Tetragonal CaCuCl4 from first principles

This crystal was derived from SrCuF4 (I4/mcm) by replacing F by Cl, then replacing Sr by Ca.

How was it computed?
PBEsol: plane-wave DFT (VASP), gave the structure
PET-OMat-S: machine-learned potential, relaxed for itself

Computing times, on virtual CPUs of a shared Intel Xeon server
Method | k-points | One run
PBEsol (VASP) | 6×6×6 | not given
HSE06 (VASP) | 4×4×4 | not given
PET-OMat-S | n/a | under 1 s on 1 CPU
PBEsol+DMFT (w2dynamics) | 6×6×6 | 17 min on 8 CPUs
One run is the wall time to compute the 12-atom cell from scratch, at fixed geometry with those k-points, plus any analysis of its bands, orbitals and charges, which differs between methods. DMFT's k-points and times are for primitive cells, which can have fewer atoms, and one run covers its bands and all the iterations of its loop.

PBEsol often misses the gap of magnetic compounds like this one. Optical values are for the mean permittivity over polarisations, from direct transitions, broadened by 0.1 eV or more, and lack excitons, local fields and phonons. They have a k-mesh of their own (8×8×8), which can leave them a few per cent off. In tests on transparent crystals, the index at 589 nm was typically 11% too high in PBEsol and 6% too high in r2SCAN. Where d or f shells are partly filled, semilocal DFT can put their empty levels several eV too low, or make an insulator a metal, and the spectrum is then far off. In tests on known crystals, the index and extinction at 193 nm were typically 0.1 off, and at times 0.6. The density of states is a broadened average over interpolated bands, and can be 20% or more from the value at the Fermi level itself. Bulk CaCuCl4 was computed with parallel spins. At its relaxed geometry under PBEsol, one antiparallel start ends within 15 meV per magnetic atom, so the true order is left open.

Where are the atoms?
{"space_group": "I4/mcm (No. 140)", "abc_angstrom": [6.599, 6.599, 12.148], "angles": [90, 90, 90], "sites": [["Cl", "16l", 0.3257, 0.1743, 0.1297], ["Cu", "4d", 0, 0.5, 0], ["Ca", "4a", 0, 0, 0.25]]}

What does the calculation predict?
Property | PBEsol | PET-OMat-S
Formation energy (eV/atom) | −1.442 | −1.575
Spin moment per atom (μB) | 0.14 | n/a
Volume per atom (Å³) | 22.04 | 23.32
Reflectance at 589 nm (%) | 12.2 | n/a
Refractive index at 589 nm | 1.91 | n/a
Extinction coefficient at 193 nm | 1.09 | n/a
Bulk modulus (GPa) | n/a | 40
Density of states within 0.4 eV of E_F (states/eV per atom) | 0.26 | n/a

It has no band gap in PBEsol, and the states at the Fermi level are mainly Cu d and Cl p. Dynamical mean-field theory (PBEsol+DMFT in w2dynamics; U = 9.4 eV and J = 0.98 eV on Cu d; a static U of 4 eV on Cl p) describes the paramagnet at 600 K. Such results depend on U and J, and some true Mott insulators stay metals. The paramagnet is a Fermi liquid. It has a mass enhancement of 1.1 and no large unscreened d moment.

What is known of its stability?
At 0 K, PET-OMat-S finds no imaginary vibration at the zone centre.